KLaSe2 (P63/mmc)

KLaSe2 was derived from KLaO2 (P63/mmc) by replacing O by Se.

The geometry is from r2SCAN (our DFT code, 500 eV cutoff) under symmetry constraints. Single-point runs followed with the hybrid HSE06 (VASP). Values from PBEsol (our DFT code) and the machine-learned potential SevenNet-0 follow a separate relaxation.

Computing times, on virtual CPUs of a shared AMD EPYC server
Method | k-points | One run
r2SCAN (our DFT code) | 7×7×2 | 35 s on 1 CPU
PBEsol (our DFT code) | 7×7×2 | 20 s on 1 CPU
r2SCAN+D3(BJ)-ATM (our DFT code) | 7×7×2 | 19 s on 1 CPU
RS-DDH (our DFT code) | 4×4×1 | 32 s on 1 CPU
HSE06 (VASP) | 4×4×1 | not given
HSE06+BSE (VASP) | 7×7×2 | not given
SevenNet-0 | n/a | under 1 s on 1 CPU
One run is the wall time to compute the 8-atom cell from scratch, at fixed geometry with those k-points, plus any analysis of its bands, orbitals and charges, which differs between methods. One run of RS-DDH (our DFT code) leaves out the run for its permittivity. Semilocal runs correct the energies, forces and stresses of HSE06 (VASP) for a coarse k-mesh, and a single run's time leaves them out. The time of a method with +BSE in its name includes its semilocal bands and screening, but not the run whose gap it borrows.

The HSE06 k-mesh is coarse, which can put its gap about 0.05 eV off.

data_KLaSe2
_symmetry_space_group_name_H-M 'P63/mmc'
_symmetry_Int_Tables_number 194
_cell_length_a 4.425
_cell_length_b 4.425
_cell_length_c 15.381
_cell_angle_alpha 90
_cell_angle_beta 90
_cell_angle_gamma 120
loop_
_atom_site_label
_atom_site_fract_x
_atom_site_fract_y
_atom_site_fract_z
Se1 0.6667 0.3333 0.1062
K1 0.3333 0.6667 0.25
La1 0 0 0

K has 6 Se at 3.38 Å; La has 6 Se at 3.03 Å.

Property | r2SCAN | HSE06 | PBEsol | SevenNet-0
Band gap (eV) | 2.62 | 3.03 | 2.15 | n/a
Formation energy (eV/atom) | −2.098 | n/a | −1.789 | −1.844
Volume per atom (Å³) | 32.60 | n/a | 31.40 | 33.03
Mean static permittivity | 11.8 | n/a | 12.6 | n/a
Bulk modulus (GPa) | n/a | n/a | 34 | 31
Harmonic-mean electron mass (m_e) | 0.701 | 0.607 | 0.656 | n/a
Harmonic-mean hole mass (m_e) | 1.19 | 1.06 | 1.12 | n/a

In r2SCAN the gap is indirect; the valence edge is mainly Se p; the conduction edge is mainly La d. BEEF-vdW in the program VASP disagrees on the harmonic-mean electron mass, giving 1.005 m_e. PBEsol+D3(BJ) in the program GPAW has no result, as it didn't converge within the allowed steps.

A sample of this composition has been made, with a cell that fits R-3m (Sanjeewa et al., 2022).

At 0 K, r2SCAN finds no imaginary vibration at the zone centre.